Relaxed structures: NiFe

Films of NiFe with (101) faces were cut to different thicknesses. Each has the bulk's composition, and bare surfaces. The in-plane lattice was held at the bulk's, and all atoms relaxed.

The (101) surface of NiFe (P4/mmm), 4.1 Å film, spin-polarized, relaxed in PBE (VASP):
4
Lattice="4.3742 0 0 0 2.5103 0 0 0 15.0603" pbc="T T F"
Ni 0.763 1.255 6.515
Fe 2.95 0 6.584
Fe 1.464 0 8.477
Ni 3.652 1.255 8.545

The (101) surface of NiFe (P4/mmm), 8.2 Å film, spin-polarized, relaxed in PBE (VASP):
8
Lattice="4.3742 0 0 0 2.5103 0 0 0 19.1808" pbc="T T F"
Fe 2.986 0 6.519
Ni 0.797 1.255 6.546
Fe 1.465 0 8.568
Ni 3.651 1.255 8.551
Fe 0.06 0 10.612
Ni 2.248 1.255 10.63
Ni 0.728 1.255 12.634
Fe 2.913 0 12.662

The (101) surface of NiFe (P4/mmm), 12.4 Å film, spin-polarized, relaxed in PBE (VASP):
12
Lattice="4.3742 0 0 0 2.5103 0 0 0 23.3013" pbc="T T F"
Fe 2.96 0 6.534
Ni 0.772 1.255 6.549
Fe 1.47 0 8.565
Ni 3.651 1.255 8.559
Fe 0.047 0 10.613
Ni 2.23 1.255 10.625
Fe 2.963 0 12.688
Ni 0.78 1.255 12.677
Fe 1.54 0 14.736
Ni 3.733 1.255 14.743
Fe 0.05 0 16.767
Ni 2.238 1.255 16.752

The (101) surface of NiFe (P4/mmm), 16.5 Å film, spin-polarized, relaxed in PBE (VASP):
16
Lattice="4.3742 0 0 0 2.5103 0 0 0 27.4218" pbc="T T F"
Fe 2.961 0 6.536
Ni 0.772 1.255 6.553
Fe 1.467 0 8.567
Ni 3.649 1.255 8.562
Fe 0.04 0 10.62
Ni 2.225 1.255 10.626
Fe 2.969 0 12.686
Ni 0.781 1.255 12.68
Fe 1.526 0 14.736
Ni 3.714 1.255 14.741
Fe 0.081 0 16.801
Ni 2.27 1.255 16.796
Fe 3.028 0 18.855
Ni 0.846 1.255 18.86
Fe 1.533 0 20.886
Ni 3.723 1.255 20.869
